Relaxed structures: AgCuAl2

Films of AgCuAl2 with (010) faces were cut to different thicknesses. Each has the bulk's composition, and bare surfaces. Indices refer to the conventional cell of the ordered crystal (Cm). The in-plane lattice was held at the bulk's, and all atoms relaxed.

The (010) surface of AgCuAl2 (Cm), 4.4 Å film, relaxed in PBE (VASP):
12
Lattice="4.5817 -0.0396 0 -1.5976 8.9197 0 0 0 15.9538" pbc="T T F"
Ag 0.293 2.135 6.418
Al 2.28 6.658 6.516
Al 3.693 4.452 6.566
Cu 2.786 0.049 6.699
Al 0.442 -0.002 7.977
Al 2.576 2.218 7.977
Cu 1.395 4.392 7.977
Ag 0.074 6.684 7.977
Cu 2.786 0.049 9.255
Al 3.693 4.452 9.388
Al 2.28 6.658 9.438
Ag 0.293 2.135 9.536

The (010) surface of AgCuAl2 (Cm), 5.9 Å film, relaxed in PBE (VASP):
16
Lattice="4.5817 -0.0396 0 -1.5976 8.9197 0 0 0 17.4307" pbc="T T F"
Ag 0.646 2.207 6.448
Al 2.126 6.622 6.525
Al -0.756 4.479 6.566
Cu 2.458 -0.007 6.803
Al 0.11 0.006 7.924
Al 2.904 2.205 7.878
Cu 1.574 4.456 7.917
Ag -0.109 6.673 7.907
Cu 2.373 -0.004 9.513
Ag 0.689 2.213 9.523
Al -0.688 4.466 9.506
Al 2.106 6.665 9.553
Cu 1.659 4.453 10.627
Al 0.043 0.019 10.865
Al 2.924 2.162 10.906
Ag -0.153 6.667 10.982

The (010) surface of AgCuAl2 (Cm), 7.4 Å film, relaxed in PBE (VASP):
20
Lattice="4.5817 -0.0396 0 -1.5976 8.9197 0 0 0 18.9076" pbc="T T F"
Ag 0.511 2.226 6.355
Al 2.184 6.637 6.538
Al 3.764 4.44 6.614
Cu 0.971 8.872 6.727
Al 0.236 0.018 7.805
Al 2.766 2.177 7.789
Cu 1.501 4.424 8.001
Ag -0.036 6.68 7.952
Cu 2.666 0.173 9.454
Ag 0.517 2.127 9.454
Al 3.742 4.371 9.454
Al 2.212 6.704 9.454
Cu 1.501 4.424 10.906
Ag -0.036 6.68 10.955
Al 0.236 0.018 11.103
Al 2.766 2.177 11.119
Cu 0.971 8.872 12.181
Al 3.764 4.44 12.293
Al 2.184 6.637 12.37
Ag 0.511 2.226 12.553

The (010) surface of AgCuAl2 (Cm), 8.9 Å film, relaxed in PBE (VASP):
24
Lattice="4.5817 -0.0396 0 -1.5976 8.9197 0 0 0 20.3845" pbc="T T F"
Ag 0.618 2.245 6.398
Al -0.799 4.485 6.532
Al 2.124 6.627 6.476
Cu 0.893 8.878 6.765
Al 0.147 0.012 7.843
Al 2.879 2.182 7.815
Ag -0.098 6.663 7.927
Cu 1.553 4.456 8.01
Al -0.758 4.434 9.442
Al 2.127 6.647 9.438
Cu 2.482 0.056 9.47
Ag 0.661 2.196 9.453
Al 2.926 2.187 10.946
Cu 1.683 4.516 10.915
Ag -0.137 6.656 10.931
Al -1.556 8.894 10.942
Cu 2.352 -0.004 12.374
Ag 0.701 2.203 12.457
Al -0.651 4.472 12.541
Al 2.081 6.642 12.57
Cu 1.692 4.418 13.62
Al 0 0.025 13.853
Al 2.923 2.167 13.908
Ag -0.181 6.705 13.987
